Trigonal CoAg3Cu2Sn6 from first principles

This crystal was built from CoAu3Cu2Sn6 (P-3m1; itself made from SnCu by substitution) by replacing Au by Ag.

The DFT code relaxed the cell in PBEsol, with the DFT code's soft PAW datasets, plane waves to 420 eV, Gaussian smearing of 0.1 eV. A copy was also relaxed with the machine-learned potential MACE-MPA-0 and r2SCAN.

Computing times, on virtual CPUs of a shared Intel Xeon (Granite Rapids) server
Method | k-points | One run
PBEsol | 9×9×2 | 2.4 min on 1 CPU
r2SCAN | 9×9×2 | 64 s on 1 CPU
MACE-MPA-0 | n/a | under 1 s on 1 CPU
One run is the wall time to compute the 12-atom cell from scratch, at fixed geometry with those k-points, plus any analysis of its bands, orbitals and charges, which differs between methods.

The density of states is a broadened average over interpolated bands, and can be 20% or more from the value at the Fermi level itself. The properties listed below are for a state with no moment on Co.

The crystal is trigonal (P-3m1). Its primitive cell in fractional coordinates:
a, b, c = 4.15, 4.15, 16.014 Å; α, β, γ = 90°, 90°, 120°
Co 0 0 0
Cu 0 0 0.1522
Cu 0 0 0.8478
Sn 0.3333 0.6667 0.0684
Sn 0.6667 0.3333 0.2258
Sn 0.3333 0.6667 0.4102
Sn 0.6667 0.3333 0.5898
Sn 0.3333 0.6667 0.7742
Sn 0.6667 0.3333 0.9316
Ag 0 0 0.3195
Ag 0 0 0.5
Ag 0 0 0.6805

At 0 K, MACE-MPA-0 finds no imaginary vibration in a supercell of 48 atoms.

Method | Formation energy (eV/atom) | Volume per atom (Å³) | Bulk modulus (GPa) | Density of states within 0.4 eV of E_F (states/eV per atom)
PBEsol | −0.017 | 19.91 | n/a | 0.46
MACE-MPA-0 | 0.025 | 21.15 | 63 | n/a
r2SCAN | 0.101 | 20.37 | n/a | 0.43

It has no band gap in PBEsol, and the states at the Fermi level are mainly Sn p and Co d.